Relaxed structures: AgAu2N

In AgAu2N, every Ag atom was replaced by Na or In. Each began in the structure of AgAu2N, and the atoms and the lattice relaxed within its symmetry.

NaAu2N (P4/mmm), held on the lattice of AgAu2N, relaxed in PBEsol (VASP):
{"group": "P4/mmm", "cell": {"a": 4.186, "c": 4.331}, "sites": [["Au", "2f", 0, 0.5, 0], ["N", "1a", 0, 0, 0], ["Na", "1b", 0, 0, 0.5]]}
